Ir2Co2NiAl5 (C2/m)

This crystal was built from Ir2Co2PtAl5 (C2/m; itself made from IrAl by substitution) by replacing Pt by Ni.

We optimised the atoms and lattice with plane-wave PBEsol in GPAW, keeping the symmetry. We then ran r2SCAN (VASP) on the result. For comparison we relaxed it with the machine-learned potential PET-OMat-S.

Computing times, on virtual CPUs of a shared Intel Xeon server
Method | k-points | One run
PBEsol (GPAW) | 9×9×7 | 8.8 min on 8 CPUs
r2SCAN (VASP) | 9×9×7 | not given
PET-OMat-S | n/a | under 1 s on 1 CPU
PBEsol+DMFT (w2dynamics) | 8×8×8 | not given
One run is the wall time to compute the 10-atom cell from scratch, at fixed geometry with those k-points, plus any analysis of its bands, orbitals and charges, which differs between methods. DMFT's k-points and times are for primitive cells, which can have fewer atoms, and one run covers its bands and all the iterations of its loop.

The density of states is a broadened average over interpolated bands, and can be 20% or more from the value at the Fermi level itself. The spins were started parallel, and another order may lie lower.

Property | Method and value
Formation energy (eV/atom) | PBEsol gives −0.717, PET-OMat-S gives −0.735
Spin moment per atom (μB) | PBEsol gives 0.09, r2SCAN gives 0.17
Volume per atom (Å³) | PBEsol gives 12.38, PET-OMat-S gives 12.65
Bulk modulus (GPa) | PET-OMat-S gives 186
Density of states at E_F (states/eV per atom) | PBEsol gives 0.49, r2SCAN gives 0.23

It has no band gap in PBEsol. Dynamical mean-field theory (PBEsol+DMFT in w2dynamics; U = 7.3 eV and J = 0.88 eV on Co d; U = 8.5 eV and J = 0.93 eV on Ni d) describes the paramagnet at 600 K. Such results depend on U and J. The paramagnet is a Fermi liquid. It has a mass enhancement of 1.4 and no large unscreened d moment.

At 0 K, PET-OMat-S finds no imaginary vibration in a supercell of 80 atoms.

The crystal is monoclinic, C2/m (No. 12), with a = 12.219 Å, b = 4.143 Å, c = 5.062 Å, β = 104.9°. Its sites are Al 4i (0.3037, 0, 0.195), 4i (0.0928, 0, 0.397), 2b (0, 1/2, 0); Co 4i (0.8994, 0, 0.091); Ir 4i (0.2999, 0, 0.698); Ni 2d (0, 1/2, 1/2).